Crystal record: TaSi2C3 (Cm)

TaSi2C3 was built from GeSi2C3 (Cm; itself made from C by substitution) by replacing Ge by Ta.

We optimised the atoms and lattice with plane-wave PBEsol in VASP, keeping the symmetry. For comparison we relaxed it with the machine-learned potential PET-OMat-S.

Computing times, on virtual CPUs of a shared server
Method | k-points | One run
PBEsol (VASP) | 11×5×11 | 3.4 min on 4 CPUs
rSCAN (VASP) | 11×5×11 | 4.4 min on 8 CPUs
PET-OMat-S | n/a | under 1 s on 1 CPU
One run is the wall time to compute the 12-atom cell from scratch, at fixed geometry with those k-points, plus any analysis of its bands, orbitals and charges, which differs between methods.

An atom moved by 1.1 Å as the cell relaxed, so its bonds may not be those that it was built with. A machine-learned potential finds that this structure, once disturbed, distorts and gains at least 52 meV per atom. The density of states is a broadened average over interpolated bands, and can be 20% or more from the value at the Fermi level itself. The formation energy's elemental references include diamond-cubic C.

The crystal is monoclinic (Cm). Its primitive cell in POSCAR format:
TaSi2C3
1.0
0 -2.6177 0
-2.021 0 5.6294
-7.7589 1.3089 -5.8977
C Si Ta
6 4 2
Direct
0.0577 0.108 0.1154
0.641 0.8972 0.282
0.1747 0.9224 0.3495
0.0972 0.3346 0.1943
0.1745 0.4435 0.3491
0.7093 0.4844 0.4186
0.2771 0.9912 0.5542
0.9218 0.9336 0.8437
0.8082 0.6462 0.6165
0.367 0.379 0.734
0.523 0.8044 0.046
0.4984 0.3056 0.9968

At 0 K, PET-OMat-S finds it unstable, with imaginary vibration at the zone centre (down to 42i cm⁻¹). In PBEsol it is unstable against its elements.

Method | Formation energy (eV/atom) | Volume per atom (Å³) | Density of states within 0.4 eV of E_F (states/eV per atom)
PBEsol | 0.517 | 12.13 | 0.27
PET-OMat-S | 0.537 | 12.60 | n/a

It has no band gap in PBEsol, and the states at the Fermi level are mainly Ta d and Si p.